Relaxed structures: Sn3Ge3Si2

In Sn3Ge3Si2, every Sn atom was replaced by C or Pb. Each began in the structure of Sn3Ge3Si2, and the atoms and the lattice relaxed within its symmetry.

Sn3Ge3Si2 (R3m), relaxed in PBEsol (VASP):
{"group": "R3m", "cell": {"a": 4.178, "c": 41.677}, "sites": [["Ge", "3a", 0, 0, 0.1848], ["Ge", "3a", 0, 0, 0.6897], ["Ge", "3a", 0, 0, 0.7493], ["Si", "3a", 0, 0, 0.0065], ["Si", "3a", 0, 0, 0.4326], ["Sn", "3a", 0, 0, 0.2476], ["Sn", "3a", 0, 0, 0.495], ["Sn", "3a", 0, 0, 0.9445]]}

C3Ge3Si2 (R3m), unstable to distortion according to a learned potential, relaxed in r2SCAN (VASP):
{"group": "R3m", "cell": {"a": 3.481, "c": 33.657}, "sites": [["C", "3a", 0, 0, 0.0705], ["C", "3a", 0, 0, 0.4932], ["C", "3a", 0, 0, 0.7498], ["Ge", "3a", 0, 0, 0.2471], ["Ge", "3a", 0, 0, 0.3176], ["Ge", "3a", 0, 0, 0.8076], ["Si", "3a", 0, 0, 0.0153], ["Si", "3a", 0, 0, 0.5489]]}

C3Ge3Si2 (R3m), unstable to distortion according to a learned potential, relaxed in PBEsol (VASP):
{"group": "R3m", "cell": {"a": 3.443, "c": 33.868}, "sites": [["C", "3a", 0, 0, 0.0714], ["C", "3a", 0, 0, 0.4926], ["C", "3a", 0, 0, 0.7497], ["Ge", "3a", 0, 0, 0.2472], ["Ge", "3a", 0, 0, 0.3175], ["Ge", "3a", 0, 0, 0.8071], ["Si", "3a", 0, 0, 0.0165], ["Si", "3a", 0, 0, 0.5479]]}

Pb3Ge3Si2 (R3m), unstable to distortion according to a learned potential, relaxed in PBEsol (VASP):
{"group": "R3m", "cell": {"a": 3.834, "c": 50.661}, "sites": [["Ge", "3a", 0, 0, 0.2536], ["Ge", "3a", 0, 0, 0.3025], ["Ge", "3a", 0, 0, 0.8185], ["Pb", "3a", 0, 0, 0.0398], ["Pb", "3a", 0, 0, 0.5177], ["Pb", "3a", 0, 0, 0.7616], ["Si", "3a", 0, 0, 0.5707], ["Si", "3a", 0, 0, 0.9856]]}

Pb3Ge3Si2 (R3m), held on the lattice of Sn3Ge3Si2, relaxed in r2SCAN (VASP):
{"group": "R3m", "cell": {"a": 4.197, "c": 41.7}, "sites": [["Ge", "3a", 0, 0, 0.2507], ["Ge", "3a", 0, 0, 0.3091], ["Ge", "3a", 0, 0, 0.817], ["Pb", "3a", 0, 0, 0.0517], ["Pb", "3a", 0, 0, 0.5076], ["Pb", "3a", 0, 0, 0.7543], ["Si", "3a", 0, 0, 0.5705], ["Si", "3a", 0, 0, 0.9892]]}

Pb3Ge3Si2 (R3m), held on the lattice of Sn3Ge3Si2, relaxed in PBEsol (VASP):
{"group": "R3m", "cell": {"a": 4.178, "c": 41.677}, "sites": [["Ge", "3a", 0, 0, 0.1828], ["Ge", "3a", 0, 0, 0.6909], ["Ge", "3a", 0, 0, 0.7494], ["Pb", "3a", 0, 0, 0.2456], ["Pb", "3a", 0, 0, 0.4918], ["Pb", "3a", 0, 0, 0.949], ["Si", "3a", 0, 0, 0.0116], ["Si", "3a", 0, 0, 0.4289]]}
